Relaxed structures: PtNiSi

In PtNiSi, every Ni atom was replaced by Co or Pd. Each began in the structure of PtNiSi, and the atoms and the lattice relaxed within its symmetry.

PtPdSi (P3m1), held on the lattice of PtNiSi, relaxed in PBE:
{"group": "P3m1", "cell": {"a": 3.895, "c": 6.28}, "sites": [["Pd", "1a", 0, 0, 0.2075], ["Pd", "1b", "1/3", "2/3", 0.9727], ["Pt", "1b", "1/3", "2/3", 0.4615], ["Pt", "1c", "2/3", "1/3", 0.7131], ["Si", "1a", 0, 0, 0.8209], ["Si", "1c", "2/3", "1/3", 0.3242]]}
